Relaxed structures: YZnAsO

Films of YZnAsO with (11-20) faces were cut to different thicknesses. Each has the bulk's composition, and bare surfaces. Indices refer to the conventional cell of the ordered crystal (R-3m). The in-plane lattice was held at the bulk's, and all atoms relaxed.

YZnAsO (R-3m), relaxed in HSE06:
{"group": "R-3m", "cell": {"a": 3.958, "c": 30.916}, "sites": [["As", "6c", 0, 0, 0.3899], ["O", "6c", 0, 0, 0.1937], ["Y", "6c", 0, 0, 0.1223], ["Zn", "6c", 0, 0, 0.3045]]}

YZnAsO (R-3m), relaxed in r2SCAN+D3(BJ)-ATM:
{"group": "R-3m", "cell": {"a": 3.936, "c": 30.778}, "sites": [["As", "6c", 0, 0, 0.3895], ["O", "6c", 0, 0, 0.194], ["Y", "6c", 0, 0, 0.1218], ["Zn", "6c", 0, 0, 0.3049]]}

The (11-20) surface of YZnAsO (R-3m), 3.9 Å film, relaxed in HSE06:
16
Lattice="10.5564 0.0004 0 -1.4839 6.6921 0 0 0 14.9601" pbc="T T F"
As 8.648 0.878 6.202
As 0.424 5.815 6.202
O 3.997 2.145 6.627
O 5.076 4.548 6.627
Zn 0.633 1.154 6.772
Y 6.125 2.65 6.844
Y 2.947 4.042 6.844
Zn 8.44 5.539 6.772
Y 3.689 0.696 8.116
Y 5.383 5.996 8.116
Zn 9.182 2.193 8.188
Zn -0.109 4.5 8.188
O 5.818 1.202 8.333
O 3.255 5.491 8.333
As 1.166 2.469 8.758
As 7.906 4.224 8.758

The (11-20) surface of YZnAsO (R-3m), 3.9 Å film, relaxed in PBEsol:
16
Lattice="10.4551 0 0 -1.4699 6.629 0 0 0 14.9601" pbc="T T F"
As 8.563 0.855 6.191
As 0.422 5.774 6.191
O 3.957 2.111 6.611
O 5.029 4.518 6.611
Zn 0.622 1.135 6.818
Y 6.079 2.619 6.835
Y 2.906 4.01 6.835
Zn 8.363 5.494 6.818
Y 3.641 0.695 8.125
Zn 9.098 2.18 8.143
Zn -0.113 4.449 8.143
Y 5.344 5.934 8.125
O 5.763 1.203 8.349
O 3.222 5.426 8.349
As 1.157 2.46 8.769
As 7.828 4.17 8.769

The (11-20) surface of YZnAsO (R-3m), 3.9 Å film, relaxed in r2SCAN:
16
Lattice="10.5464 0.0029 0 -1.481 6.6787 0 0 0 14.9601" pbc="T T F"
As 8.646 0.866 6.207
As 0.42 5.816 6.207
O 3.993 2.133 6.615
O 5.073 4.549 6.615
Zn 0.621 1.136 6.81
Y 6.129 2.643 6.831
Y 2.937 4.039 6.831
Zn 8.444 5.546 6.81
Y 3.677 0.699 8.129
Y 5.388 5.982 8.129
Zn 9.185 2.207 8.15
Zn -0.119 4.475 8.15
O 5.813 1.21 8.345
O 3.252 5.472 8.345
As 1.16 2.477 8.753
As 7.905 4.205 8.753

The (11-20) surface of YZnAsO (R-3m), 3.9 Å film, relaxed in r2SCAN+D3(BJ)-ATM:
16
Lattice="10.5079 0.0025 0 -1.4758 6.6553 0 0 0 14.9601" pbc="T T F"
As 8.614 0.867 6.202
As 0.419 5.791 6.202
O 3.977 2.12 6.61
O 5.056 4.538 6.61
Zn 0.62 1.135 6.806
Y 6.11 2.633 6.827
Y 2.923 4.025 6.827
Zn 8.412 5.523 6.806
Y 3.661 0.697 8.133
Y 5.372 5.961 8.133
Zn 9.15 2.195 8.154
Zn -0.118 4.462 8.154
O 5.793 1.211 8.35
O 3.239 5.447 8.35
As 1.157 2.464 8.758
As 7.876 4.194 8.758

The (11-20) surface of YZnAsO (R-3m), 5.9 Å film, relaxed in HSE06:
24
Lattice="10.5564 0.0004 0 -1.4839 6.6921 0 0 0 16.9202" pbc="T T F"
As 8.664 0.832 6.176
As 0.408 5.86 6.176
Zn 0.548 1.196 6.57
Zn 8.524 5.496 6.57
O 3.964 2.15 6.722
Y 6.05 2.58 6.721
Y 3.022 4.113 6.721
O 5.108 4.543 6.722
Y 3.59 0.817 8.46
O 5.886 1.262 8.46
Zn 9.033 1.79 8.46
As 1.136 2.677 8.46
As 7.936 4.015 8.46
Zn 0.04 4.902 8.46
O 3.186 5.431 8.46
Y 5.482 5.875 8.46
O 3.964 2.15 10.198
Y 6.05 2.58 10.199
Y 3.022 4.113 10.199
O 5.108 4.543 10.198
Zn 0.548 1.196 10.35
Zn 8.524 5.496 10.35
As 8.664 0.832 10.744
As 0.408 5.86 10.744

The (11-20) surface of YZnAsO (R-3m), 5.9 Å film, relaxed in PBEsol:
24
Lattice="10.4551 0 0 -1.4699 6.629 0 0 0 16.9202" pbc="T T F"
As 8.578 0.813 6.189
As 0.407 5.816 6.189
Zn 0.535 1.184 6.61
Zn 8.45 5.445 6.61
O 3.92 2.117 6.715
Y 6.006 2.554 6.723
Y 2.979 4.075 6.723
O 5.066 4.512 6.715
Y 3.544 0.811 8.46
O 5.832 1.25 8.46
Zn 8.95 1.741 8.46
As 1.109 2.672 8.46
As 7.876 3.957 8.46
Zn 0.035 4.888 8.46
O 3.153 5.379 8.46
Y 5.441 5.818 8.46
O 3.92 2.117 10.206
Y 6.006 2.554 10.198
Y 2.979 4.075 10.198
O 5.066 4.512 10.206
Zn 0.535 1.184 10.311
Zn 8.45 5.445 10.311
As 8.578 0.813 10.732
As 0.407 5.816 10.732

The (11-20) surface of YZnAsO (R-3m), 5.9 Å film, relaxed in r2SCAN:
24
Lattice="10.5464 0.0029 0 -1.481 6.6787 0 0 0 16.9202" pbc="T T F"
As 8.663 0.824 6.194
As 0.403 5.858 6.194
Zn 0.535 1.185 6.604
Zn 8.531 5.497 6.604
O 3.962 2.139 6.711
Y 6.056 2.576 6.709
Y 3.01 4.105 6.709
O 5.104 4.543 6.711
Y 3.582 0.812 8.46
O 5.884 1.263 8.46
Zn 9.024 1.791 8.46
As 1.128 2.676 8.46
As 7.937 4.006 8.46
Zn 0.041 4.89 8.46
O 3.182 5.418 8.46
Y 5.484 5.87 8.46
O 3.962 2.139 10.209
Y 6.056 2.576 10.211
Y 3.01 4.105 10.211
O 5.104 4.543 10.209
Zn 0.535 1.185 10.316
Zn 8.531 5.497 10.316
As 8.663 0.824 10.726
As 0.403 5.858 10.726

The (11-20) surface of YZnAsO (R-3m), 5.9 Å film, relaxed in r2SCAN+D3(BJ)-ATM:
24
Lattice="10.5079 0.0025 0 -1.4758 6.6553 0 0 0 16.9202" pbc="T T F"
As 8.628 0.825 6.195
As 0.404 5.833 6.195
Zn 0.535 1.182 6.603
Zn 8.497 5.476 6.603
O 3.945 2.127 6.707
Y 6.037 2.566 6.707
Y 2.995 4.092 6.707
O 5.088 4.531 6.707
Y 3.565 0.806 8.46
O 5.863 1.26 8.46
Zn 9 1.787 8.46
As 1.122 2.664 8.46
As 7.91 3.994 8.46
Zn 0.033 4.87 8.46
O 3.169 5.398 8.46
Y 5.467 5.852 8.46
O 3.945 2.127 10.213
Y 6.037 2.566 10.213
Y 2.995 4.092 10.213
O 5.088 4.531 10.213
Zn 0.535 1.182 10.317
Zn 8.497 5.476 10.317
As 8.628 0.825 10.725
As 0.404 5.833 10.725

The (11-20) surface of YZnAsO (R-3m), 7.8 Å film, relaxed in HSE06:
32
Lattice="10.5564 0.0004 0 -1.4839 6.6921 0 0 0 18.8804" pbc="T T F"
As 8.64 0.846 6.119
As 0.433 5.847 6.119
Zn 0.57 1.17 6.522
Zn 8.503 5.522 6.522
O 3.986 2.148 6.75
O 5.087 4.545 6.75
Y 6.077 2.591 6.798
Y 2.996 4.102 6.798
Zn 9.129 1.939 8.297
Zn -0.056 4.754 8.297
Y 3.641 0.8 8.413
As 1.138 2.596 8.434
As 7.934 4.097 8.434
Y 5.431 5.893 8.413
O 5.884 1.275 8.528
O 3.188 5.418 8.528
As 8.676 0.751 10.446
O 3.93 2.072 10.352
O 5.142 4.621 10.352
As 0.396 5.942 10.446
Y 6.173 2.547 10.468
Y 2.899 4.146 10.468
Zn 0.686 1.408 10.584
Zn 8.387 5.285 10.584
Y 3.738 0.756 12.083
O 5.829 1.199 12.13
O 3.244 5.494 12.13
Y 5.335 5.937 12.083
Zn 9.245 2.176 12.358
Zn -0.172 4.516 12.358
As 1.175 2.501 12.761
As 7.898 4.192 12.761

The (11-20) surface of YZnAsO (R-3m), 7.8 Å film, relaxed in PBEsol:
32
Lattice="10.4551 0 0 -1.4699 6.629 0 0 0 18.8804" pbc="T T F"
As 8.555 0.827 6.139
As 0.431 5.802 6.139
Zn 0.553 1.158 6.575
Zn 8.432 5.471 6.575
O 3.943 2.115 6.743
O 5.042 4.514 6.743
Y 6.033 2.566 6.802
Y 2.952 4.063 6.802
Zn 9.044 1.909 8.299
Zn -0.059 4.72 8.299
Y 3.596 0.791 8.418
Y 5.389 5.838 8.418
O 5.832 1.267 8.535
As 1.123 2.581 8.455
As 7.862 4.048 8.455
O 3.153 5.362 8.535
O 3.888 2.048 10.345
O 5.097 4.581 10.345
As 8.597 0.734 10.425
As 0.388 5.895 10.425
Y 6.124 2.524 10.462
Y 2.861 4.105 10.462
Zn 0.676 1.405 10.582
Zn 8.309 5.224 10.582
Y 3.687 0.748 12.078
O 5.777 1.199 12.137
O 3.208 5.43 12.137
Y 5.298 5.881 12.078
Zn 9.167 2.156 12.306
Zn -0.182 4.473 12.306
As 1.166 2.488 12.742
As 7.82 4.141 12.742

The (11-20) surface of YZnAsO (R-3m), 7.8 Å film, relaxed in r2SCAN:
32
Lattice="10.5464 0.0029 0 -1.481 6.6787 0 0 0 18.8804" pbc="T T F"
As 8.639 0.835 6.141
As 0.427 5.846 6.141
Zn 0.553 1.159 6.566
Zn 8.513 5.523 6.566
O 3.983 2.137 6.734
O 5.082 4.545 6.734
Y 6.083 2.588 6.784
Y 2.982 4.094 6.784
Zn 9.12 1.937 8.301
Zn -0.055 4.745 8.301
Y 3.631 0.797 8.409
As 1.129 2.596 8.442
As 7.937 4.086 8.442
Y 5.434 5.885 8.409
O 5.881 1.277 8.528
O 3.184 5.404 8.528
As 8.677 0.747 10.438
O 3.925 2.065 10.353
O 5.141 4.617 10.353
As 0.389 5.935 10.438
Y 6.175 2.546 10.471
Y 2.891 4.136 10.471
Zn 0.686 1.405 10.579
Zn 8.38 5.276 10.579
Y 3.723 0.754 12.096
O 5.823 1.205 12.146
O 3.243 5.476 12.146
Y 5.343 5.927 12.096
Zn 9.253 2.183 12.314
Zn -0.188 4.498 12.314
As 1.167 2.507 12.739
As 7.898 4.175 12.739

The (11-20) surface of YZnAsO (R-3m), 7.8 Å film, relaxed in r2SCAN+D3(BJ)-ATM:
32
Lattice="10.5079 0.0025 0 -1.4758 6.6553 0 0 0 18.8804" pbc="T T F"
As 8.605 0.836 6.144
As 0.427 5.822 6.144
Zn 0.553 1.155 6.572
Zn 8.479 5.502 6.572
O 3.967 2.125 6.731
O 5.066 4.533 6.731
Y 6.065 2.578 6.784
Y 2.967 4.08 6.784
Zn 9.09 1.932 8.304
Zn -0.058 4.725 8.304
Y 3.615 0.792 8.412
As 1.126 2.584 8.448
As 7.906 4.073 8.448
Y 5.417 5.866 8.412
O 5.861 1.274 8.529
O 3.171 5.384 8.529
As 8.644 0.746 10.433
O 3.909 2.056 10.351
O 5.123 4.602 10.351
As 0.388 5.912 10.433
Y 6.155 2.538 10.469
Y 2.877 4.12 10.469
Zn 0.68 1.398 10.577
Zn 8.353 5.26 10.577
Y 3.705 0.753 12.097
O 5.803 1.205 12.149
O 3.229 5.453 12.149
Y 5.327 5.905 12.097
Zn 9.217 2.175 12.309
Zn -0.184 4.483 12.309
As 1.165 2.494 12.736
As 7.867 4.163 12.736

The (11-20) surface of YZnAsO (R-3m), 9.8 Å film, relaxed in HSE06:
40
Lattice="10.5564 0.0004 0 -1.4839 6.6921 0 0 0 20.8405" pbc="T T F"
As 8.641 0.842 6.092
As 0.432 5.851 6.092
Zn 0.571 1.176 6.493
Zn 8.502 5.517 6.493
O 3.975 2.15 6.771
Y 6.062 2.577 6.785
Y 3.01 4.115 6.785
O 5.097 4.543 6.771
Zn 9.112 1.921 8.273
Zn -0.039 4.771 8.273
As 1.151 2.619 8.395
As 7.921 4.073 8.395
Y 3.626 0.81 8.465
O 5.868 1.272 8.538
O 3.204 5.421 8.538
Y 5.447 5.883 8.465
As 8.655 0.765 10.42
Zn 0.591 1.326 10.42
O 3.932 2.066 10.42
Y 6.113 2.531 10.42
Y 2.959 4.161 10.42
O 5.14 4.626 10.42
Zn 8.481 5.367 10.42
As 0.417 5.928 10.42
O 5.868 1.272 12.302
O 3.204 5.421 12.302
Y 3.626 0.81 12.375
As 1.151 2.619 12.445
As 7.921 4.073 12.445
Y 5.447 5.883 12.375
Zn 9.112 1.921 12.568
Zn -0.039 4.771 12.568
O 3.975 2.15 14.07
Y 6.062 2.577 14.055
Y 3.01 4.115 14.055
O 5.097 4.543 14.07
Zn 0.571 1.176 14.348
Zn 8.502 5.517 14.348
As 8.641 0.842 14.748
As 0.432 5.851 14.748

The (11-20) surface of YZnAsO (R-3m), 9.8 Å film, relaxed in PBEsol:
40
Lattice="10.4551 0 0 -1.4699 6.629 0 0 0 20.8405" pbc="T T F"
As 8.555 0.821 6.128
As 0.43 5.808 6.128
Zn 0.552 1.164 6.554
Zn 8.433 5.465 6.554
O 3.93 2.117 6.769
Y 6.018 2.551 6.796
Y 2.967 4.078 6.796
O 5.055 4.512 6.769
Zn 9.032 1.89 8.292
Zn -0.047 4.739 8.292
As 1.136 2.606 8.423
As 7.849 4.023 8.423
Y 3.58 0.801 8.475
O 5.816 1.261 8.548
O 3.169 5.368 8.548
Y 5.405 5.828 8.475
As 8.567 0.752 10.42
Zn 0.574 1.312 10.42
O 3.885 2.041 10.42
Y 6.064 2.512 10.42
Y 2.921 4.117 10.42
O 5.1 4.588 10.42
Zn 8.411 5.317 10.42
As 0.418 5.877 10.42
O 5.816 1.261 12.293
O 3.169 5.368 12.293
Y 3.58 0.801 12.366
As 1.136 2.606 12.418
As 7.849 4.023 12.418
Y 5.405 5.828 12.366
Zn 9.032 1.89 12.549
Zn -0.047 4.739 12.549
Y 6.018 2.551 14.044
Y 2.967 4.078 14.044
O 3.93 2.117 14.071
O 5.055 4.512 14.071
Zn 0.552 1.164 14.286
Zn 8.433 5.465 14.286
As 8.555 0.821 14.713
As 0.43 5.808 14.713

The (11-20) surface of YZnAsO (R-3m), 9.8 Å film, relaxed in r2SCAN:
40
Lattice="10.5464 0.0029 0 -1.481 6.6787 0 0 0 20.8405" pbc="T T F"
As 8.639 0.831 6.121
As 0.426 5.851 6.121
Zn 0.553 1.164 6.54
Zn 8.513 5.518 6.54
O 3.972 2.139 6.754
Y 6.069 2.574 6.771
Y 2.997 4.107 6.771
O 5.093 4.543 6.754
Zn 9.105 1.921 8.285
Zn -0.039 4.761 8.285
As 1.143 2.618 8.405
As 7.922 4.064 8.405
Y 3.615 0.806 8.46
O 5.866 1.273 8.535
O 3.2 5.409 8.535
Y 5.451 5.876 8.46
As 8.659 0.764 10.42
Zn 0.59 1.324 10.42
O 3.926 2.06 10.42
Y 6.115 2.529 10.42
Y 2.95 4.152 10.42
O 5.14 4.622 10.42
Zn 8.475 5.358 10.42
As 0.407 5.918 10.42
O 5.866 1.273 12.305
O 3.2 5.409 12.305
Y 3.615 0.806 12.38
As 1.143 2.618 12.435
As 7.922 4.064 12.435
Y 5.451 5.876 12.38
Zn 9.105 1.921 12.556
Zn -0.039 4.761 12.556
O 3.972 2.139 14.086
Y 6.069 2.574 14.069
Y 2.997 4.107 14.069
O 5.093 4.543 14.086
Zn 0.553 1.164 14.301
Zn 8.513 5.518 14.301
As 8.639 0.831 14.72
As 0.426 5.851 14.72

The (11-20) surface of YZnAsO (R-3m), 9.8 Å film, relaxed in r2SCAN+D3(BJ)-ATM:
40
Lattice="10.5079 0.0025 0 -1.4758 6.6553 0 0 0 20.8405" pbc="T T F"
As 8.605 0.831 6.129
As 0.427 5.827 6.129
Zn 0.553 1.162 6.548
Zn 8.479 5.496 6.548
O 3.955 2.127 6.753
Y 6.05 2.564 6.773
Y 2.982 4.094 6.773
O 5.077 4.531 6.753
Zn 9.077 1.916 8.293
Zn -0.045 4.742 8.293
As 1.14 2.608 8.413
As 7.892 4.05 8.413
Y 3.599 0.801 8.464
O 5.846 1.269 8.538
O 3.186 5.389 8.538
Y 5.434 5.857 8.464
As 8.624 0.761 10.42
Zn 0.585 1.316 10.42
O 3.909 2.05 10.42
Y 6.097 2.522 10.42
Y 2.935 4.136 10.42
O 5.123 4.608 10.42
Zn 8.447 5.342 10.42
As 0.408 5.897 10.42
O 5.846 1.269 12.302
O 3.186 5.389 12.302
Y 3.599 0.801 12.376
As 1.14 2.608 12.427
As 7.892 4.05 12.427
Y 5.434 5.857 12.376
Zn 9.077 1.916 12.548
Zn -0.045 4.742 12.548
O 3.955 2.127 14.087
Y 6.05 2.564 14.068
Y 2.982 4.094 14.068
O 5.077 4.531 14.087
Zn 0.553 1.162 14.293
Zn 8.479 5.496 14.293
As 8.605 0.831 14.711
As 0.427 5.827 14.711
